Relaxed structures: FeS

The crystal structure of FeS was changed from P63/mmc to zinc blende, wurtzite or Pnma. The composition was held, and the atoms and the lattice relaxed within each structure's symmetry.

FeS (P63/mmc), unstable to distortion according to a learned potential, relaxed in PBE (VASP):
{"group": "P6_3/mmc", "cell": {"a": 3.332, "c": 5.093}, "sites": [["Fe", "2a", 0, 0, 0], ["S", "2c", "1/3", "2/3", 0.25]]}

FeS (F-43m), spin-polarized, relaxed in PBE (VASP):
{"group": "F-43m", "cell": {"a": 4.953}, "sites": [["Fe", "4a", 0, 0, 0], ["S", "4d", 0.25, 0.25, 0.75]]}

FeS (P63mc), unstable to distortion according to a learned potential, relaxed in PBE (VASP) (doubtful):
{"group": "P6_3mc", "cell": {"a": 3.378, "c": 6.102}, "sites": [["Fe", "2b", "1/3", "2/3", 0.0084], ["S", "2b", "1/3", "2/3", 0.3676]]}

FeS (Pnma), relaxed in PBE (VASP):
{"group": "Pnma", "cell": {"a": 5.179, "b": 3.32, "c": 5.57}, "sites": [["Fe", "4c", 0.0129, 0.25, 0.2041], ["S", "4c", 0.215, 0.25, 0.583]]}
